Relaxed structures: WVO4

A uniaxial stress strained WVO4 along [010]. Positive strain is tensile. Indices refer to the conventional cell of the ordered crystal (Cmmm). On the tetragonal axes of the simpler crystal in which V and W aren't told apart, [010] is of the type <110>. The atoms and the rest of the lattice relaxed, so that the only stress is the imposed one.

WVO4 (Cmmm), -1% uniaxial strain along [010], spin-polarized, relaxed in PBE (VASP):
{"group": "Cmmm", "cell": {"a": 6.641, "b": 6.784, "c": 2.876}, "sites": [["O", "4g", 0.2077, 0.5, 0], ["O", "4j", 0, 0.2092, 0.5], ["V", "2c", 0, 0.5, 0.5], ["W", "2a", 0, 0, 0]]}

WVO4 (Cmmm), -0.5% uniaxial strain along [010], spin-polarized, relaxed in PBE (VASP):
{"group": "Cmmm", "cell": {"a": 6.643, "b": 6.818, "c": 2.869}, "sites": [["O", "4g", 0.2078, 0.5, 0], ["O", "4j", 0, 0.2092, 0.5], ["V", "2c", 0, 0.5, 0.5], ["W", "2a", 0, 0, 0]]}

WVO4 (Cmmm), +0.5% uniaxial strain along [010], spin-polarized, relaxed in PBE (VASP):
{"group": "Cmmm", "cell": {"a": 6.646, "b": 6.887, "c": 2.857}, "sites": [["O", "4g", 0.2078, 0.5, 0], ["O", "4j", 0, 0.2089, 0.5], ["V", "2c", 0, 0.5, 0.5], ["W", "2a", 0, 0, 0]]}

WVO4 (Cmmm), +1% uniaxial strain along [010], spin-polarized, relaxed in PBE (VASP):
{"group": "Cmmm", "cell": {"a": 6.646, "b": 6.921, "c": 2.852}, "sites": [["O", "4g", 0.2078, 0.5, 0], ["O", "4j", 0, 0.2086, 0.5], ["V", "2c", 0, 0.5, 0.5], ["W", "2a", 0, 0, 0]]}

WVO4 (Cmmm), +1% uniaxial strain along [010], other dimensions held, spin-polarized, relaxed in PBE (VASP):
{"group": "Cmmm", "cell": {"a": 6.644, "b": 6.921, "c": 2.862}, "sites": [["O", "4g", 0.2077, 0.5, 0], ["O", "4j", 0, 0.2081, 0.5], ["V", "2c", 0, 0.5, 0.5], ["W", "2a", 0, 0, 0]]}
